Relaxed structures: Sn2S2SeTe

One point defect at a time was put into Sn2S2SeTe: Se vacancy; S interstitial. The perfect cell has 24 atoms. Its lattice was held, and the atoms relaxed.

A neutral Se vacancy in Sn2S2SeTe (P3m1), 24-atom cell, relaxed in PBE+D3(BJ) (VASP):
23
Lattice="7.6091 0 0 -3.8046 6.5897 0 0 0 11.9647" pbc="T T T"
Sn 1.859 1.072 1.703
Sn 5.681 1.082 1.731
Sn 3.779 4.376 1.731
Sn -0.044 4.366 1.798
S -0.035 2.106 3.192
S 3.771 2.176 3.162
S -1.996 5.504 3.192
S 1.9 5.488 3.216
Se 3.49 0.015 5.808
Se 1.76 3.012 5.808
Se -1.892 3.299 5.878
Sn 2.088 5.597 6.884
Sn 3.816 2.202 7.453
Sn 0.002 2.378 7.674
Sn -1.743 5.399 7.674
S 5.76 1.155 8.871
S 3.882 4.408 8.871
S 0.301 4.565 8.872
S 1.882 1.085 8.968
Te 1.867 3.301 11.788
Te 5.704 3.291 11.782
Te -0.011 6.554 11.788
Te 3.755 6.559 11.75

A neutral S interstitial in Sn2S2SeTe (P3m1), 24-atom cell, relaxed in PBE+D3(BJ) (VASP):
{"group": "P3m1", "cell": {"a": 7.609, "c": 11.965}, "sites": [["S", "1a", 0, 0, 0.2592], ["S", "1a", 0, 0, 0.9118], ["S", "1c", "2/3", "1/3", 0.7357], ["S", "3d", 0.0107, 0.5053, 0.2727], ["S", "3d", 0.1701, 0.3401, 0.7379], ["Se", "1b", "1/3", "2/3", 0.4824], ["Se", "3d", 0.3314, 0.1657, 0.4837], ["Sn", "1a", 0, 0, 0.619], ["Sn", "1c", "2/3", "1/3", 0.1783], ["Sn", "3d", 0.0001, 0.5, 0.6152], ["Sn", "3d", 0.1698, 0.3397, 0.144], ["Te", "1b", "1/3", "2/3", 0.9766], ["Te", "3d", 0.3669, 0.1834, 0.9804]]}
